Relaxed structures: Ti3GaO6

In Ti3GaO6, every Ga atom was replaced by Al or In. Each began in the structure of Ti3GaO6, and the atoms and the lattice relaxed within its symmetry.

Ti3AlO6 (R3), held on the lattice of Ti3GaO6, spin-polarized, relaxed in PBEsol (VASP):
{"group": "R3", "cell": {"a": 5.055, "c": 13.79}, "sites": [["Al", "3a", 0, 0, 0.1511], ["O", "9b", 0.0043, 0.3549, 0.4193], ["O", "9b", 0.0353, 0.6674, 0.9131], ["Ti", "3a", 0, 0, 0.3501], ["Ti", "3a", 0, 0, 0.6544], ["Ti", "3a", 0, 0, 0.8473]]}
